CaNiPd3Ga6 (P-6m2)

CaNiPd3Ga6 was modelled from CaPd4Ga6 (P-6m2) by replacing 25% of the Pd by Ni in an ordered pattern.

r2SCAN: meta-GGA DFT (our DFT code), gave the structure
HSE06: hybrid DFT (our DFT code), relaxed for itself
PET-OMat-S: machine-learned potential, relaxed for itself

Computing times, on virtual CPUs of a shared AMD EPYC server
Method | k-points | One run
r2SCAN (our DFT code) | 5×5×8 | 77 s on 1 CPU
r2SCAN+rVV10 (VASP) | 5×5×8 | not given
HSE06 (our DFT code) | 5×5×8 | 73 s on 8 CPUs
PET-OMat-S | n/a | under 1 s on 1 CPU
PBEsol+DMFT (w2dynamics) | 8×6×6 | not given
One run is the wall time to compute the 11-atom cell from scratch, at fixed geometry with those k-points, plus any analysis of its bands, orbitals and charges, which differs between methods. DMFT's k-points and times are for primitive cells, which can have fewer atoms, and one run covers its bands and all the iterations of its loop.

The properties listed below are for a state with no moment on Ni. HSE06 tends to make a metal's bands too wide and its moments too large, so a GGA is often nearer to measurement. The density of states is a broadened average over interpolated bands, and can be 20% or more from the value at the Fermi level itself.

Property | r2SCAN | HSE06 | PET-OMat-S
Formation energy (eV/atom) | −0.571 | −0.655 | −0.559
Volume per atom (Å³) | 16.29 | 16.44 | 16.93
Bulk modulus (GPa) | 114 | n/a | 97
Density of states within 0.4 eV of E_F (states/eV per atom) | 0.34 | 0.29 | n/a
Shear modulus (GPa) | 30 | n/a | 24
Debye temperature from elasticity (K) | 262 | n/a | 234

It has no band gap in r2SCAN. It has none in HSE06 either. With 7×7×11 k-points in place of 5×5×8, r2SCAN gives a shear modulus of 36 GPa and a Debye temperature from elasticity of 284 K. Dynamical mean-field theory (PBEsol+DMFT in w2dynamics; U = 8.5 eV and J = 0.93 eV on Ni d) describes the paramagnet at 600 K. Such results depend on U and J. The paramagnet is a Fermi liquid. It has a mass enhancement of 1.0 and no large unscreened d moment.

At 0 K, PBEsol in our DFT code finds no imaginary vibration at the zone centre. Its r2SCAN energy of mixing from CaPd4Ga6 and CaNi4Ga6 in the P-6m2 structure is −16 meV/atom.

The crystal is hexagonal (P-6m2). Its primitive cell in extended XYZ format, in Å:
11
Lattice="7.2876 0 0 -3.6438 6.3113 0 0 0 3.8968" pbc="T T T"
Ca 0 0 0
Ga 2.102 2.994 0
Ga 5.185 2.994 0
Ga 3.644 0.324 0
Ga -1.415 5.024 1.948
Ga 1.415 5.024 1.948
Ga 0 2.574 1.948
Ni 0 4.208 0
Pd 5.071 1.28 1.948
Pd 2.216 1.28 1.948
Pd 3.644 3.752 1.948